Relaxed structures: P2Se3

A uniaxial stress strained P2Se3 along [100]. Positive strain is tensile. The atoms and the rest of the lattice relaxed, so that the only stress is the imposed one.

P2Se3 (P21/c), -1.2% uniaxial strain along [100], relaxed in PBE+D3(BJ) (GPAW):
{"group": "P2_1/c", "cell": {"a": 5.434, "b": 13.322, "c": 8.213, "beta": 125.51}, "sites": [["P", "4e", 0.2736, 0.0766, 0.3273], ["P", "4e", 0.4648, 0.1434, 0.975], ["Se", "4e", 0.071, 0.6456, 0.4824], ["Se", "4e", 0.3415, 0.5681, 0.2192], ["Se", "4e", 0.4551, 0.193, 0.5781]]}

P2Se3 (P21/c), +1.2% uniaxial strain along [100], relaxed in PBE+D3(BJ) (GPAW):
{"group": "P2_1/c", "cell": {"a": 5.566, "b": 13.226, "c": 8.257, "beta": 125.77}, "sites": [["P", "4e", 0.2712, 0.0765, 0.3237], ["P", "4e", 0.4693, 0.1431, 0.9758], ["Se", "4e", 0.0752, 0.6479, 0.4821], ["Se", "4e", 0.3479, 0.5691, 0.2187], ["Se", "4e", 0.4467, 0.1931, 0.5749]]}

P2Se3 (P21/c), +2.4% uniaxial strain along [100], relaxed in PBE+D3(BJ) (GPAW) (doubtful):
{"group": "P2_1/c", "cell": {"a": 5.627, "b": 13.133, "c": 8.309, "beta": 125.96}, "sites": [["P", "4e", 0.2692, 0.0764, 0.327], ["P", "4e", 0.47, 0.1428, 0.983], ["Se", "4e", 0.0789, 0.6489, 0.476], ["Se", "4e", 0.3506, 0.57, 0.2119], ["Se", "4e", 0.4408, 0.1928, 0.5786]]}

P2Se3 (P21/c), +2.4% uniaxial strain along [100], other dimensions held, relaxed in PBE+D3(BJ) (GPAW):
{"group": "P2_1/c", "cell": {"a": 5.632, "b": 13.283, "c": 8.295, "beta": 126.27}, "sites": [["P", "4e", 0.2733, 0.0773, 0.3253], ["P", "4e", 0.471, 0.1429, 0.9785], ["Se", "4e", 0.0788, 0.6474, 0.4812], ["Se", "4e", 0.3484, 0.5704, 0.2151], ["Se", "4e", 0.4429, 0.1942, 0.5747]]}
